Relaxed structures: LuHfGe4

In LuHfGe4, every Hf atom was replaced by Ti, Zr, Nb or Ta. Each began in the structure of LuHfGe4, and the atoms and the lattice relaxed within its symmetry.

LuHfGe4 (started in Pm), relaxed in r2SCAN+SOC (our DFT code):
{"group": "Amm2", "cell": {"a": 3.774, "b": 3.848, "c": 15.514}, "sites": [["Ge", "2a", 0, 0, 0.3346], ["Ge", "2a", 0, 0, 0.6478], ["Ge", "2b", 0.5, 0, 0.1505], ["Ge", "2b", 0.5, 0, 0.4437], ["Hf", "2b", 0.5, 0, 0.7888], ["Lu", "2a", 0, 0, 0.0021]]}

LuHfGe4 (Pm), relaxed in HSE06 (our DFT code):
{"group": "Pm", "cell": {"a": 3.864, "b": 3.789, "c": 7.98, "beta": 103.99}, "sites": [["Ge", "1a", 0.3332, 0, 0.667], ["Ge", "1a", 0.648, 0, 0.2967], ["Ge", "1b", 0.1513, 0.5, 0.3018], ["Ge", "1b", 0.4438, 0.5, 0.8871], ["Hf", "1b", 0.7891, 0.5, 0.5787], ["Lu", "1a", 0.002, 0, 0.0035]]}

LuTiGe4 (Amm2), relaxed in r2SCAN+SOC (our DFT code):
{"group": "Amm2", "cell": {"a": 3.747, "b": 3.778, "c": 15.21}, "sites": [["Ge", "2a", 0, 0, 0.3288], ["Ge", "2a", 0, 0, 0.6528], ["Ge", "2b", 0.5, 0, 0.1541], ["Ge", "2b", 0.5, 0, 0.4396], ["Lu", "2a", 0, 0, 0.0022], ["Ti", "2b", 0.5, 0, 0.7898]]}

LuTiGe4 (started in Amm2), relaxed in PBEsol (CP2K):
{"group": "Pm", "cell": {"a": 3.82, "b": 3.809, "c": 7.668, "beta": 104.4}, "sites": [["Ge", "1a", 0.3262, 0, 0.653], ["Ge", "1a", 0.6521, 0, 0.3044], ["Ge", "1b", 0.1513, 0.5, 0.3034], ["Ge", "1b", 0.4464, 0.5, 0.8919], ["Lu", "1a", 0.9997, 0, 0.9987], ["Ti", "1b", 0.7916, 0.5, 0.5835]]}

LuZrGe4 (started in Pm), relaxed in r2SCAN+SOC (our DFT code):
{"group": "Amm2", "cell": {"a": 3.79, "b": 3.863, "c": 15.605}, "sites": [["Ge", "2a", 0, 0, 0.3366], ["Ge", "2a", 0, 0, 0.6468], ["Ge", "2b", 0.5, 0, 0.1494], ["Ge", "2b", 0.5, 0, 0.4444], ["Lu", "2a", 0, 0, 0.0016], ["Zr", "2b", 0.5, 0, 0.7887]]}

LuZrGe4 (Pm), relaxed in HSE06 (our DFT code):
{"group": "Pm", "cell": {"a": 3.87, "b": 3.798, "c": 8.014, "beta": 103.95}, "sites": [["Ge", "1a", 0.3344, 0, 0.6692], ["Ge", "1a", 0.6476, 0, 0.296], ["Ge", "1b", 0.1506, 0.5, 0.3004], ["Ge", "1b", 0.4439, 0.5, 0.8873], ["Lu", "1a", 0.0017, 0, 0.0031], ["Zr", "1b", 0.7892, 0.5, 0.5788]]}

LuNbGe4 (Amm2), relaxed in r2SCAN+SOC (our DFT code):
{"group": "Amm2", "cell": {"a": 3.756, "b": 3.79, "c": 15.246}, "sites": [["Ge", "2a", 0, 0, 0.3319], ["Ge", "2a", 0, 0, 0.6516], ["Ge", "2b", 0.5, 0, 0.151], ["Ge", "2b", 0.5, 0, 0.4437], ["Lu", "2a", 0, 0, 0.0017], ["Nb", "2b", 0.5, 0, 0.7876]]}

LuNbGe4 (started in Amm2), relaxed in HSE06 (our DFT code):
{"group": "Pm", "cell": {"a": 3.788, "b": 3.76, "c": 7.846, "beta": 103.97}, "sites": [["Ge", "1a", 0.3299, 0, 0.6599], ["Ge", "1a", 0.6531, 0, 0.3058], ["Ge", "1b", 0.1516, 0.5, 0.3034], ["Ge", "1b", 0.4426, 0.5, 0.8851], ["Lu", "1a", 0.0017, 0, 0.0036], ["Nb", "1b", 0.7885, 0.5, 0.577]]}

LuNbGe4 (started in Amm2), relaxed in PBEsol (CP2K):
{"group": "Pm", "cell": {"a": 3.843, "b": 3.804, "c": 7.684, "beta": 104.48}, "sites": [["Ge", "1a", 0.3308, 0, 0.6603], ["Ge", "1a", 0.6505, 0, 0.2998], ["Ge", "1b", 0.1507, 0.5, 0.2998], ["Ge", "1b", 0.4498, 0.5, 0.9018], ["Lu", "1a", 0.9954, 0, 0.9939], ["Nb", "1b", 0.7902, 0.5, 0.5792]]}

LuTaGe4 (Amm2), relaxed in r2SCAN+SOC (our DFT code):
{"group": "Amm2", "cell": {"a": 3.751, "b": 3.79, "c": 15.19}, "sites": [["Ge", "2a", 0, 0, 0.331], ["Ge", "2a", 0, 0, 0.6518], ["Ge", "2b", 0.5, 0, 0.1517], ["Ge", "2b", 0.5, 0, 0.444], ["Lu", "2a", 0, 0, 0.0016], ["Ta", "2b", 0.5, 0, 0.7874]]}

LuTaGe4 (Amm2), relaxed in SCAN+rVV10 (VASP):
{"group": "Amm2", "cell": {"a": 3.751, "b": 3.768, "c": 14.803}, "sites": [["Ge", "2a", 0, 0, 0.3293], ["Ge", "2a", 0, 0, 0.6515], ["Ge", "2b", 0.5, 0, 0.1515], ["Ge", "2b", 0.5, 0, 0.4465], ["Lu", "2a", 0, 0, 0.9993], ["Ta", "2b", 0.5, 0, 0.7894]]}

LuTaGe4 (Amm2), relaxed in HSE06 (our DFT code):
{"group": "Amm2", "cell": {"a": 3.755, "b": 3.797, "c": 15.192}, "sites": [["Ge", "2a", 0, 0, 0.3298], ["Ge", "2a", 0, 0, 0.6527], ["Ge", "2b", 0.5, 0, 0.1521], ["Ge", "2b", 0.5, 0, 0.4433], ["Lu", "2a", 0, 0, 0.0014], ["Ta", "2b", 0.5, 0, 0.7882]]}

LuTaGe4 (started in Amm2), relaxed in PBEsol (CP2K):
{"group": "Pm", "cell": {"a": 3.841, "b": 3.804, "c": 7.667, "beta": 104.5}, "sites": [["Ge", "1a", 0.3298, 0, 0.6588], ["Ge", "1a", 0.6509, 0, 0.3005], ["Ge", "1b", 0.1514, 0.5, 0.3013], ["Ge", "1b", 0.45, 0.5, 0.9016], ["Lu", "1a", 0.9957, 0, 0.9937], ["Ta", "1b", 0.7897, 0.5, 0.5788]]}

LuNbGe4 (Amm2), held on the lattice of LuHfGe4, relaxed in r2SCAN (our DFT code):
{"group": "Amm2", "cell": {"a": 3.774, "b": 3.851, "c": 15.538}, "sites": [["Ge", "2a", 0, 0, 0.3313], ["Ge", "2a", 0, 0, 0.6526], ["Ge", "2b", 0.5, 0, 0.152], ["Ge", "2b", 0.5, 0, 0.442], ["Lu", "2a", 0, 0, 0.0026], ["Nb", "2b", 0.5, 0, 0.7869]]}

LuNbGe4 (started in Amm2), held on the lattice of LuHfGe4, relaxed in r2SCAN+SOC (our DFT code):
{"group": "Pm", "cell": {"a": 3.847, "b": 3.774, "c": 7.993, "beta": 103.92}, "sites": [["Ge", "1a", 0.3316, 0, 0.6631], ["Ge", "1a", 0.6524, 0, 0.3048], ["Ge", "1b", 0.1517, 0.5, 0.3036], ["Ge", "1b", 0.4425, 0.5, 0.8847], ["Lu", "1a", 0.0026, 0, 0.005], ["Nb", "1b", 0.7867, 0.5, 0.5736]]}

LuNbGe4 (started in Amm2), held on the lattice of LuHfGe4, relaxed in HSE06 (our DFT code):
{"group": "Pm", "cell": {"a": 3.862, "b": 3.789, "c": 7.983, "beta": 103.98}, "sites": [["Ge", "1a", 0.3293, 0, 0.6586], ["Ge", "1a", 0.6539, 0, 0.3081], ["Ge", "1b", 0.1528, 0.5, 0.3055], ["Ge", "1b", 0.4411, 0.5, 0.8823], ["Lu", "1a", 0.0023, 0, 0.0046], ["Nb", "1b", 0.7879, 0.5, 0.5757]]}
